CePdAl3Ga3 (P4mm)

This crystal was derived from LaPdGa6 (P4/mmm) by replacing La by Ce, then replacing 50% of the Ga by Al in an ordered pattern.

Method
VASP relaxed the cell in PBEsol, with PBE PAW potentials (Al, Ga_d, Pd, Ce), a 500 eV cutoff, Gaussian smearing of 0.1 eV. That geometry also served for PBEsol+SOC (VASP). A copy was also relaxed with the hybrid HSE06 (our DFT code).

Computing times, on virtual CPUs of a shared AMD EPYC server
Method | k-points | One run
PBEsol (VASP) | 8×8×5 | not given
PBEsol+SOC (VASP) | 8×8×5 | not given
r2SCAN (our DFT code) | 8×8×5 | 2.1 min on 2 CPUs
mBEEF (VASP) | 8×8×5 | not given
HSE06 (our DFT code) | 7×7×4 | 3.8 min on 16 CPUs
One run is the wall time to compute the 8-atom cell from scratch, at fixed geometry with those k-points, plus any analysis of its bands, orbitals and charges, which differs between methods.

HSE06 tends to make a metal's bands too wide and its moments too large, so a GGA is often nearer to measurement. The density of states is a broadened average over interpolated bands, and can be 20% or more from the value at the Fermi level itself. The spins were started parallel, and another order may lie lower.

Properties
Formation energy (eV/atom): PBEsol gives −0.498
Spin moment per atom (μB): PBEsol gives 0.07, HSE06 gives 0.15, PBEsol+SOC gives 0.06
Volume per atom (Å³): PBEsol gives 18.28
Density of states within 0.4 eV of E_F (states/eV per atom): PBEsol gives 1.30, HSE06 gives 0.48, PBEsol+SOC gives 1.19

It has no band gap in PBEsol, and the states at the Fermi level are mainly Ce f. It has none in HSE06 either. With 11×11×6 k-points in place of 8×8×5, PBEsol gives a spin moment per atom of 0.04 μB. PBEsol in our DFT code has no result, as its electronic state failed the program's own checks. LDA in our DFT code has no result, as its electronic state failed the program's own checks.

Stability
At 0 K, the machine-learned potential MACE-MPA-0 finds no imaginary vibration in a supercell of 32 atoms.

Structure
Tetragonal, P4mm (No. 99), with a = 4.283 Å, c = 7.971 Å
Al 1b (1/2, 1/2, 0.149), 2c (0, 1/2, 0.670)
Ga 1b (1/2, 1/2, 0.851), 2c (0, 1/2, 0.325)
Pd 1a (0, 0, 0.503)
Ce 1a (0, 0, 0.006)